Computed properties of IrNiCu2 (Pmm2)

IrNiCu2 was modelled from PtNiCu2 (Pmm2; itself made from Cu by substitution) by replacing Pt by Ir.

Structure relaxed by PBE in the program VASP. Relaxed separately: the machine-learned potential MACE-MPA-0.

Computing times, on virtual CPUs of a shared server
Method | k-points | One run
PBE (VASP) | 15×11×8 | 1.7 min on 1 CPU
r2SCAN (VASP) | 15×11×8 | 5.9 min on 1 CPU
MACE-MPA-0 | n/a | under 1 s on 1 CPU
One run is the wall time to compute the 4-atom cell from scratch, at fixed geometry with those k-points, plus any analysis of its bands, orbitals and charges, which differs between methods.

The properties listed below are for a state with no moment on Ni. The plasma energy is the unscreened one, from the bands' slopes on the Fermi surface, which was sampled on a fine grid of its own, and not on the k-mesh. It is not the plasmon's energy, which is shifted by transitions between bands. Among metals that have been measured, Drude fits to optical data mostly come within 10% of such values for simple and noble metals. They are up to about 40% lower for transition metals and their compounds, and lower still for strongly correlated ones. The mean over directions is a root mean square. Spin-orbit coupling can matter with Ir: in tests on metals with 5d elements, it lowered the plasma energy by 5% typically and 17% at most. The product ρλ of resistivity and mean free path follows from the Fermi surface alone, which was sampled on a fine grid of its own, and not on the k-mesh. It assumes one mean free path λ for all electrons, and gives neither ρ nor λ by itself. The smaller it is, the less resistivity a thin film's or wire's surfaces add. As a guide to real films it is rough: among metals that have been measured, fits to resistivity against thickness match it for some, and are larger for most, at times tenfold. The mean over directions is a harmonic one. Spin-orbit coupling can matter with Ir: in tests on W and Pt, it raised ρλ by 10 to 25%.

data_IrNiCu2
_symmetry_space_group_name_H-M 'Pmm2'
_symmetry_Int_Tables_number 25
_cell_length_a 2.601
_cell_length_b 3.673
_cell_length_c 5.23
_cell_angle_alpha 90
_cell_angle_beta 90
_cell_angle_gamma 90
loop_
_atom_site_label
_atom_site_fract_x
_atom_site_fract_y
_atom_site_fract_z
Ni1 0 0 0.5053
Cu1 0 0 0.0092
Cu2 0.5 0.5 0.2459
Ir1 0.5 0.5 0.7396

Formation energy (eV/atom): PBE gives 0.084, MACE-MPA-0 gives 0.085
Volume per atom (Å³): PBE gives 12.49, MACE-MPA-0 gives 12.44
Drude plasma energy (mean over directions), in eV: PBE gives 4.78
Resistivity times mean free path, ρλ (mean over directions), in 10⁻¹⁶ Ω m²: PBE gives 7.80

It has no band gap in PBE, and the states at the Fermi level are mainly Ir d and Ni d.

At 0 K, MACE-MPA-0 finds no imaginary vibration in a supercell of 64 atoms. In PBE it is unstable against its elements.